Relaxed structures: YCuSTe

The amount of Ag in YCuSTe was varied, by putting it in place of one Cu atom in cells of 32 and 16 atoms. In each cell the atoms and the lattice relaxed.

YCuSTe (R-3m), relaxed in HSE06 (VASP):
{"group": "R-3m", "cell": {"a": 4.405, "c": 33.837}, "sites": [["Cu", "6c", 0, 0, 0.307], ["S", "6c", 0, 0, 0.1967], ["Te", "6c", 0, 0, 0.3854], ["Y", "6c", 0, 0, 0.1133]]}

Ag substituting for Cu in YCuSTe (R-3m), 12.5% Ag, relaxed in HSE06 (VASP):
{"group": "R3m", "cell": {"a": 8.841, "c": 33.984}, "sites": [["Ag", "3a", 0, 0, 0.6947], ["Cu", "3a", 0, 0, 0.3078], ["Cu", "9b", 0.1681, 0.3362, 0.6412], ["Cu", "9b", 0.1691, 0.3382, 0.0247], ["S", "3a", 0, 0, 0.1973], ["S", "3a", 0, 0, 0.8029], ["S", "9b", 0.1676, 0.3351, 0.5297], ["S", "9b", 0.168, 0.3359, 0.1369], ["Te", "3a", 0, 0, 0.3858], ["Te", "3a", 0, 0, 0.6123], ["Te", "9b", 0.167, 0.334, 0.9473], ["Te", "9b", 0.1746, 0.3492, 0.7199], ["Y", "3a", 0, 0, 0.1155], ["Y", "3a", 0, 0, 0.8866], ["Y", "9b", 0.167, 0.334, 0.4466], ["Y", "9b", 0.1674, 0.3349, 0.2194]]}

Ag substituting for Cu in YCuSTe (R-3m), 12.5% Ag, relaxed in PBEsol (VASP):
{"group": "R3m", "cell": {"a": 8.716, "c": 33.569}, "sites": [["Ag", "3a", 0, 0, 0.3029], ["Cu", "3a", 0, 0, 0.692], ["Cu", "9b", 0.0023, 0.5011, 0.6928], ["Cu", "9b", 0.0071, 0.5035, 0.3087], ["S", "3a", 0, 0, 0.1965], ["S", "3a", 0, 0, 0.8025], ["S", "9b", 0.0021, 0.501, 0.804], ["S", "9b", 0.0036, 0.5018, 0.1963], ["Te", "3a", 0, 0, 0.386], ["Te", "3a", 0, 0, 0.6147], ["Te", "9b", 0.0014, 0.5007, 0.3856], ["Te", "9b", 0.0192, 0.5096, 0.6144], ["Y", "3a", 0, 0, 0.1123], ["Y", "3a", 0, 0, 0.8842], ["Y", "9b", 0.0017, 0.5009, 0.8879], ["Y", "9b", 0.0025, 0.5012, 0.1132]]}

Ag substituting for Cu in YCuSTe (R-3m), 12.5% Ag, relaxed in r2SCAN (VASP):
{"group": "R3m", "cell": {"a": 8.815, "c": 34.148}, "sites": [["Ag", "3a", 0, 0, 0.6948], ["Cu", "3a", 0, 0, 0.3083], ["Cu", "9b", 0.1685, 0.3371, 0.6418], ["Cu", "9b", 0.1693, 0.3386, 0.0241], ["S", "3a", 0, 0, 0.1974], ["S", "3a", 0, 0, 0.8027], ["S", "9b", 0.1677, 0.3355, 0.5297], ["S", "9b", 0.1682, 0.3364, 0.1368], ["Te", "3a", 0, 0, 0.3849], ["Te", "3a", 0, 0, 0.613], ["Te", "9b", 0.1671, 0.3341, 0.9479], ["Te", "9b", 0.1753, 0.3506, 0.7192], ["Y", "3a", 0, 0, 0.1154], ["Y", "3a", 0, 0, 0.8872], ["Y", "9b", 0.167, 0.3341, 0.4459], ["Y", "9b", 0.1676, 0.3352, 0.2199]]}

Ag substituting for Cu in YCuSTe (R-3m), 25% Ag, relaxed in HSE06 (VASP):
16
Lattice="-2.2181 -3.8418 0 2.2181 -3.8418 0 2.2181 -1.2806 22.7549" pbc="T T T"
Cu 0 -2.561 0.903
Te 0 -5.122 1.75
Y 2.218 -3.842 3.82
S 0 -2.561 4.586
S 2.218 -3.842 6.624
Y 0 -2.561 7.392
Te 0 -5.122 9.428
Ag 2.218 -3.842 10.582
Cu 0 -5.122 12.208
Te 2.218 -3.842 13.322
Y 2.218 -6.403 15.361
S 0 -5.122 16.124
S 2.218 -6.403 18.161
Y 0 -5.122 18.933
Te 2.218 -3.842 20.998
Cu 2.218 -6.403 21.849

Ag substituting for Cu in YCuSTe (R-3m), 25% Ag, relaxed in PBEsol (VASP):
16
Lattice="-2.1867 -3.7874 0 2.1867 -3.7874 0 2.1867 -1.2625 22.4871" pbc="T T T"
Cu 0 -2.525 0.918
Te 0 -5.05 1.7
Y 2.187 -3.787 3.742
S 0 -2.525 4.537
S 2.187 -3.787 6.532
Y 0 -2.525 7.325
Te 0 -5.05 9.335
Ag 2.187 -3.787 10.464
Cu 0 -5.05 12.047
Te 2.187 -3.787 13.152
Y 2.187 -6.312 15.161
S 0 -5.05 15.95
S 2.187 -6.312 17.945
Y 0 -5.05 18.742
Te 2.187 -3.787 20.782
Cu 2.187 -6.312 21.566

Ag substituting for Cu in YCuSTe (R-3m), 25% Ag, relaxed in r2SCAN (VASP):
16
Lattice="-2.2115 -3.8305 0 2.2115 -3.8305 0 2.2115 -1.2768 22.8875" pbc="T T T"
Cu 0 -2.554 0.899
Te 0 -5.107 1.733
Y 2.212 -3.83 3.82
S 0 -2.554 4.608
S 2.212 -3.83 6.657
Y 0 -2.554 7.444
Te 0 -5.107 9.497
Ag 2.212 -3.83 10.676
Cu 0 -5.107 12.226
Te 2.212 -3.83 13.39
Y 2.212 -6.384 15.442
S 0 -5.107 16.227
S 2.212 -6.384 18.275
Y 0 -5.107 19.066
Te 2.212 -3.83 21.151
Cu 2.212 -6.384 21.987
